Relaxed structures: Ba2Ag4BiAs3

One point defect at a time was put into Ba2Ag4BiAs3: Ag-on-As antisite (4-fold site); Ag vacancy (site 1 of 3); Kr interstitial. The perfect cell has 30 atoms. Its lattice was held, and the atoms relaxed.

A neutral Ag-on-As antisite (4-fold site) in Ba2Ag4BiAs3 (P-4m2), 30-atom cell, relaxed in r2SCAN:
{"group": "C222", "cell": {"a": 6.543, "b": 19.629, "c": 11.595}, "sites": [["Ag", "2a", 0, 0, 0], ["Ag", "2b", 0, 0.5, 0], ["Ag", "2d", 0, 0, 0.5], ["Ag", "4g", 0, 0.1721, 0], ["Ag", "4g", 0, 0.3284, 0], ["Ag", "4k", 0.25, 0.25, 0.3652], ["Ag", "8l", 0.2304, 0.4153, 0.6533], ["As", "4h", 0, 0.3344, 0.5], ["As", "4k", 0.25, 0.25, 0.1375], ["As", "8l", 0.2494, 0.4155, 0.8745], ["Ba", "4k", 0.25, 0.25, 0.7589], ["Ba", "8l", 0.2474, 0.0842, 0.2262], ["Bi", "2c", 0, 0.5, 0.5], ["Bi", "4h", 0, 0.154, 0.5]]}

A neutral Ag-on-As antisite (4-fold site) in Ba2Ag4BiAs3 (P-4m2), 30-atom cell, relaxed in PBEsol:
{"group": "C222", "cell": {"a": 6.458, "b": 19.373, "c": 11.421}, "sites": [["Ag", "2a", 0, 0, 0], ["Ag", "2b", 0, 0.5, 0], ["Ag", "2d", 0, 0, 0.5], ["Ag", "4g", 0, 0.171, 0], ["Ag", "4g", 0, 0.3293, 0], ["Ag", "4k", 0.25, 0.25, 0.3621], ["Ag", "8l", 0.2304, 0.4146, 0.6531], ["As", "4h", 0, 0.3329, 0.5], ["As", "4k", 0.25, 0.25, 0.1347], ["As", "8l", 0.2492, 0.4156, 0.8755], ["Ba", "4k", 0.25, 0.25, 0.7608], ["Ba", "8l", 0.2467, 0.0837, 0.2275], ["Bi", "2c", 0, 0.5, 0.5], ["Bi", "4h", 0, 0.1561, 0.5]]}

A neutral Ag vacancy (site 1 of 3) in Ba2Ag4BiAs3 (P-4m2), 30-atom cell, relaxed in r2SCAN:
{"group": "C222", "cell": {"a": 6.543, "b": 19.629, "c": 11.595}, "sites": [["Ag", "2b", 0, 0.5, 0], ["Ag", "4g", 0, 0.1674, 0], ["Ag", "4g", 0, 0.3299, 0], ["Ag", "4k", 0.25, 0.25, 0.3547], ["Ag", "8l", 0.233, 0.4137, 0.6514], ["As", "2d", 0, 0, 0.5], ["As", "4h", 0, 0.3318, 0.5], ["As", "4k", 0.25, 0.25, 0.1313], ["As", "8l", 0.243, 0.4142, 0.8743], ["Ba", "4k", 0.25, 0.25, 0.767], ["Ba", "8l", 0.2382, 0.08, 0.2195], ["Bi", "2c", 0, 0.5, 0.5], ["Bi", "4h", 0, 0.1629, 0.5]]}

A neutral Ag vacancy (site 1 of 3) in Ba2Ag4BiAs3 (P-4m2), 30-atom cell, relaxed in PBEsol:
{"group": "C222", "cell": {"a": 6.458, "b": 19.373, "c": 11.421}, "sites": [["Ag", "2b", 0, 0.5, 0], ["Ag", "4g", 0, 0.1673, 0], ["Ag", "4g", 0, 0.3305, 0], ["Ag", "4k", 0.25, 0.25, 0.3536], ["Ag", "8l", 0.2368, 0.4144, 0.6517], ["As", "2d", 0, 0, 0.5], ["As", "4h", 0, 0.3321, 0.5], ["As", "4k", 0.25, 0.25, 0.1294], ["As", "8l", 0.2449, 0.4147, 0.876], ["Ba", "4k", 0.25, 0.25, 0.7673], ["Ba", "8l", 0.24, 0.0804, 0.2209], ["Bi", "2c", 0, 0.5, 0.5], ["Bi", "4h", 0, 0.1637, 0.5]]}

A neutral Kr interstitial in Ba2Ag4BiAs3 (P-4m2), 30-atom cell, relaxed in r2SCAN:
31
Lattice="4.6267 4.6267 0 4.6267 -9.2533 0 0 0 -11.5954" pbc="T T T"
As 2.348 0 -10.293
As 6.861 -4.584 -10.094
As 2.541 -4.67 -10.031
Ba 4.505 2.469 -9.363
Ba 4.707 -2.214 -9.307
Ba 4.612 -7.102 -9.006
Ag 1.948 -0.137 -7.743
Ag 3.495 -4.525 -7.553
Ag 6.614 -4.685 -7.525
Kr 5.191 0.255 -7.364
As 9.058 -4.676 -5.956
Bi 7.133 -2.349 -5.881
Bi 2.508 2.058 -5.776
Bi 2.646 -2 -5.685
As 4.883 -4.763 -5.471
As 4.15 0.017 -4.52
Ag 4.791 -7.241 -4.183
Ag 4.945 -2.501 -4.011
Ag 4.894 2.659 -4.044
Ba 2.4 -4.607 -2.854
Ba 6.973 -4.717 -2.739
Ba 2.264 -0.01 -2.184
As 4.599 -6.913 -1.65
As 4.705 -2.349 -1.453
As 4.588 2.361 -1.432
Ag 4.62 -4.695 -0.104
Ag 9.048 -4.469 -0.078
Ag 2.335 -2.543 -0.058
Ag 7.038 -2.253 -0.14
Ag 4.916 0.012 -0.14
Ag 6.738 -6.793 -0.02

A neutral Kr interstitial in Ba2Ag4BiAs3 (P-4m2), 30-atom cell, relaxed in PBEsol:
31
Lattice="4.5662 4.5662 0 4.5662 -9.1324 0 0 0 -11.421" pbc="T T T"
As 2.33 -0.003 -10.159
As 6.78 -4.512 -9.977
As 2.483 -4.603 -9.889
Ba 4.439 2.464 -9.217
Ba 4.641 -2.204 -9.136
Ba 4.572 -6.984 -8.855
Ag 1.916 -0.134 -7.629
Ag 6.619 -4.608 -7.411
Ag 3.4 -4.474 -7.417
Kr 5.063 0.269 -7.296
As 8.991 -4.599 -5.859
Bi 6.959 -2.264 -5.775
Bi 2.448 2.057 -5.707
Bi 2.6 -2.032 -5.625
As 4.864 -4.71 -5.4
As 4.226 -0.032 -4.476
Ag 4.677 -7.118 -4.128
Ag 4.796 2.578 -4.014
Ag 4.822 -2.52 -3.899
Ba 2.365 -4.564 -2.764
Ba 6.897 -4.65 -2.684
Ba 2.239 -0.01 -2.253
As 4.545 -6.817 -1.619
As 4.636 -2.311 -1.386
As 4.526 2.329 -1.422
Ag 4.562 -4.642 -0.087
Ag 8.992 -4.407 -0.077
Ag 2.293 -2.472 -0.051
Ag 6.958 -2.233 -0.1
Ag 4.806 0.027 -0.102
Ag 6.673 -6.731 -0.039
